Relaxed structures: Ca6NiSb2

In Ca6NiSb2, one Sb atom in 12 was replaced by As, Sn or Pb. All runs used one cell of 54 atoms, in which the atoms and the lattice relaxed.

Ca6NiSb2 (P-62m), relaxed in PBEsol:
{"group": "P-62m", "cell": {"a": 8.218, "c": 4.399}, "sites": [["Ca", "3f", 0, 0.5922, 0], ["Ca", "3g", 0, 0.2424, 0.5], ["Ni", "1a", 0, 0, 0], ["Sb", "2d", "1/3", "2/3", 0.5]]}

Ca6NiSb2 (P-62m), relaxed in HSE06:
{"group": "P-62m", "cell": {"a": 8.357, "c": 4.466}, "sites": [["Ca", "3f", 0, 0.2429, 0], ["Ca", "3g", 0, 0.5901, 0.5], ["Ni", "1b", 0, 0, 0.5], ["Sb", "2c", "1/3", "2/3", 0]]}

As substituting for Sb in Ca6NiSb2 (P-62m), 1 in 12, relaxed in r2SCAN:
{"group": "R3", "cell": {"a": 14.322, "c": 26.783}, "sites": [["As", "3a", 0, 0, 0.5834], ["Ca", "9b", 0.0585, 0.1915, 0.5009], ["Ca", "9b", 0.0587, 0.1917, 0.6659], ["Ca", "9b", 0.0598, 0.1966, 0.9999], ["Ca", "9b", 0.0602, 0.1974, 0.8336], ["Ca", "9b", 0.0618, 0.1988, 0.1669], ["Ca", "9b", 0.0619, 0.1994, 0.3328], ["Ca", "9b", 0.1603, 0.7457, 0.9167], ["Ca", "9b", 0.1613, 0.7482, 0.5833], ["Ca", "9b", 0.1617, 0.7481, 0.7497], ["Ca", "9b", 0.1618, 0.7482, 0.4174], ["Ca", "9b", 0.1623, 0.7478, 0.0828], ["Ca", "9b", 0.1671, 0.7452, 0.25], ["Ni", "9b", 0.003, 0.6676, 0.1669], ["Ni", "9b", 0.0033, 0.6674, 0.3331], ["Sb", "3a", 0, 0, 0.0835], ["Sb", "3a", 0, 0, 0.25], ["Sb", "3a", 0, 0, 0.4162], ["Sb", "3a", 0, 0, 0.7504], ["Sb", "3a", 0, 0, 0.9166], ["Sb", "9b", 0.0004, 0.3334, 0.4167], ["Sb", "9b", 0.0007, 0.334, 0.25]]}

As substituting for Sb in Ca6NiSb2 (P-62m), 1 in 12, relaxed in PBEsol:
{"group": "R3", "cell": {"a": 14.181, "c": 26.372}, "sites": [["As", "3a", 0, 0, 0.5834], ["Ca", "9b", 0.0593, 0.1919, 0.5009], ["Ca", "9b", 0.0595, 0.1922, 0.6659], ["Ca", "9b", 0.0608, 0.1971, 0.9999], ["Ca", "9b", 0.0613, 0.1981, 0.8337], ["Ca", "9b", 0.0627, 0.1991, 0.1669], ["Ca", "9b", 0.0629, 0.1999, 0.3328], ["Ca", "9b", 0.1601, 0.7456, 0.9167], ["Ca", "9b", 0.1611, 0.7481, 0.5833], ["Ca", "9b", 0.1614, 0.7481, 0.7497], ["Ca", "9b", 0.1615, 0.7481, 0.4176], ["Ca", "9b", 0.162, 0.7477, 0.0827], ["Ca", "9b", 0.1667, 0.7451, 0.25], ["Ni", "9b", 0.003, 0.6678, 0.1669], ["Ni", "9b", 0.0033, 0.6674, 0.3331], ["Sb", "3a", 0, 0, 0.0835], ["Sb", "3a", 0, 0, 0.25], ["Sb", "3a", 0, 0, 0.4159], ["Sb", "3a", 0, 0, 0.7506], ["Sb", "3a", 0, 0, 0.9165], ["Sb", "9b", 0.0004, 0.3333, 0.4167], ["Sb", "9b", 0.0007, 0.3339, 0.25]]}

As substituting for Sb in Ca6NiSb2 (P-62m), 1 in 12, relaxed in HSE06:
{"group": "R3", "cell": {"a": 14.421, "c": 26.771}, "sites": [["As", "3a", 0, 0, 0.2501], ["Ca", "9b", 0.0581, 0.1909, 0.1675], ["Ca", "9b", 0.0583, 0.1912, 0.3326], ["Ca", "9b", 0.0594, 0.1965, 0.6665], ["Ca", "9b", 0.0599, 0.1974, 0.5004], ["Ca", "9b", 0.0613, 0.1987, 0.8335], ["Ca", "9b", 0.0615, 0.1994, 0.9994], ["Ca", "9b", 0.1605, 0.7458, 0.5834], ["Ca", "9b", 0.1612, 0.7482, 0.25], ["Ca", "9b", 0.1617, 0.7482, 0.4164], ["Ca", "9b", 0.1619, 0.7483, 0.0842], ["Ca", "9b", 0.1625, 0.7479, 0.7494], ["Ca", "9b", 0.1668, 0.7455, 0.9166], ["Ni", "9b", 0.0032, 0.6679, 0.8336], ["Ni", "9b", 0.0035, 0.6676, 0.9998], ["Sb", "3a", 0, 0, 0.0826], ["Sb", "3a", 0, 0, 0.4173], ["Sb", "3a", 0, 0, 0.5833], ["Sb", "3a", 0, 0, 0.7502], ["Sb", "3a", 0, 0, 0.9166], ["Sb", "9b", 0.0001, 0.3326, 0.25], ["Sb", "9b", 0.0005, 0.3335, 0.0833]]}

Sn substituting for Sb in Ca6NiSb2 (P-62m), 1 in 12, relaxed in r2SCAN:
{"group": "R3", "cell": {"a": 14.379, "c": 26.845}, "sites": [["Ca", "9b", 0.0597, 0.1961, 0.833], ["Ca", "9b", 0.0598, 0.1953, 0.1671], ["Ca", "9b", 0.0598, 0.195, 0.3331], ["Ca", "9b", 0.0598, 0.1964, 0.0001], ["Ca", "9b", 0.0614, 0.1974, 0.6664], ["Ca", "9b", 0.0616, 0.1974, 0.5003], ["Ca", "9b", 0.1613, 0.7466, 0.5832], ["Ca", "9b", 0.1618, 0.7473, 0.75], ["Ca", "9b", 0.162, 0.7479, 0.4162], ["Ca", "9b", 0.1621, 0.7489, 0.2501], ["Ca", "9b", 0.1625, 0.7482, 0.0838], ["Ca", "9b", 0.1627, 0.7483, 0.9167], ["Ni", "9b", 0.0018, 0.668, 0.4996], ["Ni", "9b", 0.0019, 0.6676, 0.667], ["Sb", "3a", 0, 0, 0.082], ["Sb", "3a", 0, 0, 0.4183], ["Sb", "3a", 0, 0, 0.5835], ["Sb", "3a", 0, 0, 0.7497], ["Sb", "3a", 0, 0, 0.9164], ["Sb", "9b", 0, 0.3336, 0.4167], ["Sb", "9b", 0.0022, 0.3339, 0.5833], ["Sn", "3a", 0, 0, 0.2501]]}

Sn substituting for Sb in Ca6NiSb2 (P-62m), 1 in 12, relaxed in PBEsol:
{"group": "R3", "cell": {"a": 14.233, "c": 26.435}, "sites": [["Ca", "9b", 0.0606, 0.1966, 0.833], ["Ca", "9b", 0.0608, 0.1969, 0.0001], ["Ca", "9b", 0.0609, 0.1958, 0.3332], ["Ca", "9b", 0.061, 0.1962, 0.167], ["Ca", "9b", 0.0622, 0.1978, 0.6665], ["Ca", "9b", 0.0624, 0.1978, 0.5003], ["Ca", "9b", 0.1611, 0.7465, 0.5832], ["Ca", "9b", 0.1616, 0.7472, 0.7501], ["Ca", "9b", 0.1617, 0.7486, 0.2502], ["Ca", "9b", 0.1617, 0.7477, 0.4162], ["Ca", "9b", 0.1622, 0.748, 0.0837], ["Ca", "9b", 0.1623, 0.7483, 0.9166], ["Ni", "9b", 0.0015, 0.6678, 0.4997], ["Ni", "9b", 0.0016, 0.6674, 0.667], ["Sb", "3a", 0, 0, 0.0821], ["Sb", "3a", 0, 0, 0.4182], ["Sb", "3a", 0, 0, 0.5835], ["Sb", "3a", 0, 0, 0.7497], ["Sb", "3a", 0, 0, 0.9165], ["Sb", "9b", 0.0001, 0.3336, 0.4167], ["Sb", "9b", 0.002, 0.3339, 0.5833], ["Sn", "3a", 0, 0, 0.25]]}

Sn substituting for Sb in Ca6NiSb2 (P-62m), 1 in 12, relaxed in HSE06:
{"group": "R3", "cell": {"a": 14.475, "c": 26.851}, "sites": [["Ca", "9b", 0.0592, 0.1956, 0.1663], ["Ca", "9b", 0.0595, 0.1953, 0.5004], ["Ca", "9b", 0.0595, 0.1951, 0.6665], ["Ca", "9b", 0.0595, 0.1962, 0.3335], ["Ca", "9b", 0.0608, 0.1969, 0.9998], ["Ca", "9b", 0.0611, 0.1971, 0.8335], ["Ca", "9b", 0.1614, 0.7467, 0.9165], ["Ca", "9b", 0.1617, 0.7473, 0.0834], ["Ca", "9b", 0.1621, 0.7479, 0.7495], ["Ca", "9b", 0.1623, 0.7488, 0.5834], ["Ca", "9b", 0.1626, 0.7485, 0.25], ["Ca", "9b", 0.1626, 0.7484, 0.4171], ["Ni", "9b", 0.0017, 0.668, 0.833], ["Ni", "9b", 0.0019, 0.6675, 0.0004], ["Sb", "3a", 0, 0, 0.083], ["Sb", "3a", 0, 0, 0.2499], ["Sb", "3a", 0, 0, 0.4153], ["Sb", "3a", 0, 0, 0.7518], ["Sb", "3a", 0, 0, 0.9167], ["Sb", "9b", 0.0002, 0.3338, 0.75], ["Sb", "9b", 0.0024, 0.3339, 0.9166], ["Sn", "3a", 0, 0, 0.5834]]}

Pb substituting for Sb in Ca6NiSb2 (P-62m), 1 in 12, relaxed in r2SCAN:
{"group": "R3", "cell": {"a": 14.385, "c": 26.856}, "sites": [["Ca", "9b", 0.0594, 0.1958, 0.1663], ["Ca", "9b", 0.0595, 0.1959, 0.3335], ["Ca", "9b", 0.0605, 0.1969, 0.5001], ["Ca", "9b", 0.0605, 0.1967, 0.6667], ["Ca", "9b", 0.0614, 0.1972, 0.9998], ["Ca", "9b", 0.0616, 0.1971, 0.8335], ["Ca", "9b", 0.1613, 0.7466, 0.9165], ["Ca", "9b", 0.1616, 0.7471, 0.0835], ["Ca", "9b", 0.162, 0.7477, 0.7497], ["Ca", "9b", 0.1621, 0.7487, 0.25], ["Ca", "9b", 0.1622, 0.7489, 0.5835], ["Ca", "9b", 0.1626, 0.7481, 0.4168], ["Ni", "9b", 0.0016, 0.6682, 0.8329], ["Ni", "9b", 0.0019, 0.6679, 0.0004], ["Pb", "3a", 0, 0, 0.5833], ["Sb", "3a", 0, 0, 0.0831], ["Sb", "3a", 0, 0, 0.2498], ["Sb", "3a", 0, 0, 0.4155], ["Sb", "3a", 0, 0, 0.7515], ["Sb", "3a", 0, 0, 0.9168], ["Sb", "9b", 0.0002, 0.3338, 0.75], ["Sb", "9b", 0.0024, 0.3339, 0.9166]]}

Pb substituting for Sb in Ca6NiSb2 (P-62m), 1 in 12, relaxed in PBEsol:
{"group": "R3", "cell": {"a": 14.242, "c": 26.444}, "sites": [["Ca", "9b", 0.0603, 0.1963, 0.1664], ["Ca", "9b", 0.0604, 0.1963, 0.3336], ["Ca", "9b", 0.0617, 0.1978, 0.6668], ["Ca", "9b", 0.0618, 0.1982, 0.4999], ["Ca", "9b", 0.0623, 0.1977, 0.9998], ["Ca", "9b", 0.0623, 0.1974, 0.8335], ["Ca", "9b", 0.1612, 0.7466, 0.9165], ["Ca", "9b", 0.1615, 0.7471, 0.0836], ["Ca", "9b", 0.1616, 0.7487, 0.25], ["Ca", "9b", 0.1617, 0.7474, 0.7498], ["Ca", "9b", 0.1618, 0.7486, 0.5835], ["Ca", "9b", 0.1623, 0.7478, 0.4166], ["Ni", "9b", 0.0001, 0.6654, 0.4996], ["Ni", "9b", 0.0017, 0.6678, 0.0004], ["Pb", "3a", 0, 0, 0.5833], ["Sb", "3a", 0, 0, 0.0831], ["Sb", "3a", 0, 0, 0.2499], ["Sb", "3a", 0, 0, 0.4157], ["Sb", "3a", 0, 0, 0.7513], ["Sb", "3a", 0, 0, 0.9168], ["Sb", "9b", 0.0002, 0.333, 0.0833], ["Sb", "9b", 0.0022, 0.3338, 0.9166]]}

Pb substituting for Sb in Ca6NiSb2 (P-62m), 1 in 12, relaxed in HSE06:
{"group": "R3", "cell": {"a": 14.483, "c": 26.864}, "sites": [["Ca", "9b", 0.0589, 0.1953, 0.833], ["Ca", "9b", 0.0591, 0.1955, 0.0003], ["Ca", "9b", 0.0602, 0.1973, 0.1666], ["Ca", "9b", 0.0603, 0.1971, 0.3335], ["Ca", "9b", 0.0609, 0.1966, 0.6665], ["Ca", "9b", 0.0611, 0.1966, 0.5001], ["Ca", "9b", 0.1614, 0.7467, 0.5832], ["Ca", "9b", 0.1615, 0.747, 0.7503], ["Ca", "9b", 0.1618, 0.7488, 0.9167], ["Ca", "9b", 0.1621, 0.7477, 0.4164], ["Ca", "9b", 0.1625, 0.7488, 0.2501], ["Ca", "9b", 0.1628, 0.7482, 0.0834], ["Ni", "9b", 0.0001, 0.6652, 0.1662], ["Ni", "9b", 0.0018, 0.6678, 0.6671], ["Pb", "3a", 0, 0, 0.25], ["Sb", "3a", 0, 0, 0.0822], ["Sb", "3a", 0, 0, 0.4182], ["Sb", "3a", 0, 0, 0.5834], ["Sb", "3a", 0, 0, 0.7497], ["Sb", "3a", 0, 0, 0.9166], ["Sb", "9b", 0.0003, 0.3329, 0.75], ["Sb", "9b", 0.0027, 0.3339, 0.5833]]}
